Relaxed structures: ScAg

In ScAg, every Sc atom was replaced by Li, Zn or Ga. Each began in the structure of ScAg, and the atoms and the lattice relaxed within its symmetry.

GaAg (Pm-3m), unstable to distortion according to a learned potential, relaxed in PBEsol (VASP):
{"group": "Pm-3m", "cell": {"a": 3.234}, "sites": [["Ag", "1a", 0, 0, 0], ["Ga", "1b", 0.5, 0.5, 0.5]]}

GaAg (Pm-3m), unstable to distortion according to a learned potential, relaxed in LDA (GPAW):
{"group": "Pm-3m", "cell": {"a": 3.188}, "sites": [["Ag", "1a", 0, 0, 0], ["Ga", "1b", 0.5, 0.5, 0.5]]}
